Crystal record: Ru5Ni2Al7 (P4/mmm)

The starting structure is that of RuAl (Pm-3m), with 2/7 of the Ru replaced by Ni in one ordered arrangement.

Method
PBEsol: plane-wave DFT (our DFT code), gave the structure
PET-OMat-S: machine-learned potential, relaxed for itself
HSE06: hybrid DFT (our DFT code), relaxed for itself

Computing times, on virtual CPUs of a shared AMD EPYC server
Method | k-points | One run
PBEsol (our DFT code) | 11×11×2 | 46 s on 1 CPU
r2SCAN+SOC (VASP) | 11×11×2 | not given
r2SCAN (Quantum ESPRESSO) | 11×11×2 | not given
HSE06 (our DFT code) | 10×10×2 | 2.1 min on 8 CPUs
PET-OMat-S | n/a | under 1 s on 1 CPU
One run is the wall time to compute the 14-atom cell from scratch, at fixed geometry with those k-points, plus any analysis of its bands, orbitals and charges, which differs between methods.

The properties listed below are for a state with no moment on Ni. HSE06 tends to make a metal's bands too wide and its moments too large, so a GGA is often nearer to measurement. The density of states is a broadened average over interpolated bands, and can be 20% or more from the value at the Fermi level itself.

Structure
The crystal is tetragonal, P4/mmm (No. 123), with a = 2.973 Å, c = 20.290 Å. Its sites are Al 2g (0, 0, 0.1466), 1a (0, 0, 0), 2g (0, 0, 0.2901), 2g (0, 0, 0.4299); Ni 2h (1/2, 1/2, 0.3604); Ru 2h (1/2, 1/2, 0.0732), 2h (1/2, 1/2, 0.2209), 1d (1/2, 1/2, 1/2).

Properties
Formation energy (eV/atom): PBEsol gives −0.664, PET-OMat-S gives −0.661, HSE06 gives −0.842
Bulk modulus (GPa): PBEsol gives 203, PET-OMat-S gives 181, HSE06 gives 205
Density of states within 0.4 eV of E_F (states/eV per atom): PBEsol gives 0.57, HSE06 gives 0.40
Shear modulus (GPa): PBEsol gives 110, PET-OMat-S gives 96, HSE06 gives 119

Stability
At 0 K, PBEsol finds no imaginary vibration at the zone centre.